Relaxed structures: TiCu3S4

One point defect at a time was put into TiCu3S4: Ti vacancy; Cu vacancy (site 2 of 2). The perfect cell has 32 atoms. Its lattice was held, and the atoms relaxed.

TiCu3S4 (I-42m), relaxed in PBEsol:
{"group": "I-42m", "cell": {"a": 5.21, "c": 10.533}, "sites": [["Cu", "2a", 0, 0, 0], ["Cu", "4d", 0, 0.5, 0.25], ["S", "8i", 0.2483, 0.2483, 0.1261], ["Ti", "2b", 0, 0, 0.5]]}

A neutral Ti vacancy in TiCu3S4 (I-42m), 32-atom cell, relaxed in r2SCAN:
{"group": "I-4m2", "cell": {"a": 7.454, "c": 21.182}, "sites": [["Cu", "4e", 0, 0, 0.2501], ["Cu", "4f", 0, 0.5, 0.0058], ["Cu", "16j", 0.2377, 0.2506, 0.1228], ["S", "8i", 0, 0.2489, 0.3139], ["S", "8i", 0, 0.2493, 0.813], ["S", "8i", 0, 0.252, 0.0607], ["S", "8i", 0, 0.2525, 0.5628], ["Ti", "2b", 0, 0, 0.5], ["Ti", "2c", 0, 0.5, 0.25], ["Ti", "2d", 0, 0.5, 0.75]]}

A neutral Ti vacancy in TiCu3S4 (I-42m), 32-atom cell, relaxed in PBEsol:
{"group": "I-4m2", "cell": {"a": 7.369, "c": 21.067}, "sites": [["Cu", "4e", 0, 0, 0.2509], ["Cu", "4f", 0, 0.5, 0.0064], ["Cu", "16j", 0.2377, 0.2498, 0.1222], ["S", "8i", 0, 0.2439, 0.0585], ["S", "8i", 0, 0.2472, 0.8134], ["S", "8i", 0, 0.2484, 0.3151], ["S", "8i", 0, 0.255, 0.5627], ["Ti", "2b", 0, 0, 0.5], ["Ti", "2c", 0, 0.5, 0.25], ["Ti", "2d", 0, 0.5, 0.75]]}

A neutral Cu vacancy (site 2 of 2) in TiCu3S4 (I-42m), 32-atom cell, relaxed in r2SCAN:
{"group": "I-4", "cell": {"a": 7.454, "c": 21.182}, "sites": [["Cu", "2b", 0, 0, 0.5], ["Cu", "2c", 0, 0.5, 0.25], ["Cu", "2d", 0, 0.5, 0.75], ["Cu", "4e", 0, 0, 0.2502], ["Cu", "4f", 0, 0.5, 0.0007], ["Cu", "8g", 0.2427, 0.7516, 0.1232], ["S", "8g", 0.0023, 0.25, 0.8123], ["S", "8g", 0.0025, 0.2497, 0.3124], ["S", "8g", 0.0027, 0.7499, 0.5624], ["S", "8g", 0.0063, 0.2518, 0.0631], ["Ti", "8g", 0.2496, 0.25, 0.1246]]}

A neutral Cu vacancy (site 2 of 2) in TiCu3S4 (I-42m), 32-atom cell, relaxed in PBEsol:
{"group": "I-4", "cell": {"a": 7.369, "c": 21.067}, "sites": [["Cu", "2b", 0, 0, 0.5], ["Cu", "2c", 0, 0.5, 0.25], ["Cu", "2d", 0, 0.5, 0.75], ["Cu", "4e", 0, 0, 0.2507], ["Cu", "4f", 0, 0.5, 0.0006], ["Cu", "8g", 0.2407, 0.7522, 0.1229], ["S", "8g", 0.0038, 0.2495, 0.8118], ["S", "8g", 0.0043, 0.2504, 0.3125], ["S", "8g", 0.0044, 0.7501, 0.5623], ["S", "8g", 0.006, 0.2488, 0.0615], ["Ti", "8g", 0.2493, 0.2495, 0.1245]]}
